Relaxed structures: V2CuGa

In V2CuGa, every Ga atom was replaced by Si, Zn or Ge. Each began in the structure of V2CuGa, and the atoms and the lattice relaxed within its symmetry.

V2CuGa (Ama2), relaxed in PBEsol (GPAW):
{"group": "Ama2", "cell": {"a": 4.466, "b": 6.825, "c": 6.918}, "sites": [["Cu", "4b", 0.25, 0.3709, 0.1207], ["Ga", "4b", 0.25, 0.2344, 0.7429], ["V", "4a", 0, 0, 0.0116], ["V", "4b", 0.25, 0.104, 0.3599]]}

V2CuSi (Ama2), relaxed in PBEsol (GPAW):
{"group": "Ama2", "cell": {"a": 4.419, "b": 6.701, "c": 6.79}, "sites": [["Cu", "4b", 0.25, 0.3754, 0.129], ["Si", "4b", 0.25, 0.2458, 0.7412], ["V", "4a", 0, 0, 0.0001], ["V", "4b", 0.25, 0.1072, 0.3649]]}

V2CuZn (Ama2), relaxed in PBEsol (GPAW):
{"group": "Ama2", "cell": {"a": 4.498, "b": 6.948, "c": 6.603}, "sites": [["Cu", "4b", 0.25, 0.363, 0.1171], ["V", "4a", 0, 0, 0.0078], ["V", "4b", 0.25, 0.106, 0.3643], ["Zn", "4b", 0.25, 0.2392, 0.746]]}

V2CuGe (Ama2), relaxed in PBEsol (GPAW):
{"group": "Ama2", "cell": {"a": 4.492, "b": 6.83, "c": 6.824}, "sites": [["Cu", "4b", 0.25, 0.3735, 0.1266], ["Ge", "4b", 0.25, 0.244, 0.7423], ["V", "4a", 0, 0, 0.003], ["V", "4b", 0.25, 0.1056, 0.3633]]}

V2CuSi (Ama2), held on the lattice of V2CuGa, relaxed in r2SCAN (VASP):
{"group": "Ama2", "cell": {"a": 4.476, "b": 6.836, "c": 6.936}, "sites": [["Cu", "4b", 0.25, 0.3777, 0.1305], ["Si", "4b", 0.25, 0.2455, 0.7405], ["V", "4a", 0, 0, 0.0012], ["V", "4b", 0.25, 0.1058, 0.363]]}

V2CuSi (Ama2), held on the lattice of V2CuGa, relaxed in PBEsol (GPAW):
{"group": "Ama2", "cell": {"a": 4.466, "b": 6.822, "c": 6.922}, "sites": [["Cu", "4b", 0.25, 0.3762, 0.1301], ["Si", "4b", 0.25, 0.2466, 0.7407], ["V", "4a", 0, 0, 0.0008], ["V", "4b", 0.25, 0.1054, 0.3635]]}
